Relaxed structures: ScBi2FeO6

Biaxial strain was applied to ScBi2FeO6 in the (0001) plane. Positive strain is tensile. The atoms and the rest of the lattice relaxed, so that the only stress is the imposed one.

ScBi2FeO6 (R3), +2% biaxial strain in the (0001) plane, spin-polarized, relaxed in PBEsol (VASP):
{"group": "R3", "cell": {"a": 5.756, "c": 13.846}, "sites": [["Bi", "3a", 0, 0, 0.0023], ["Bi", "3a", 0, 0, 0.4984], ["Fe", "3a", 0, 0, 0.2246], ["O", "9b", 0.0966, 0.7355, 0.7853], ["O", "9b", 0.098, 0.3487, 0.2835], ["Sc", "3a", 0, 0, 0.7221]]}

ScBi2FeO6 (R3), +3% biaxial strain in the (0001) plane, spin-polarized, relaxed in PBEsol (VASP):
{"group": "R3", "cell": {"a": 5.813, "c": 13.756}, "sites": [["Bi", "3a", 0, 0, 0.0031], ["Bi", "3a", 0, 0, 0.4987], ["Fe", "3a", 0, 0, 0.2255], ["O", "9b", 0.0978, 0.7362, 0.7848], ["O", "9b", 0.1001, 0.3494, 0.2831], ["Sc", "3a", 0, 0, 0.7227]]}

ScBi2FeO6 (R3), +3% biaxial strain in the (0001) plane, other dimensions held, spin-polarized, relaxed in PBEsol (VASP):
{"group": "R3", "cell": {"a": 5.813, "c": 14.071}, "sites": [["Bi", "3a", 0, 0, 0.0065], ["Bi", "3a", 0, 0, 0.502], ["Fe", "3a", 0, 0, 0.2252], ["O", "9b", 0.1004, 0.7402, 0.784], ["O", "9b", 0.1042, 0.349, 0.2821], ["Sc", "3a", 0, 0, 0.722]]}
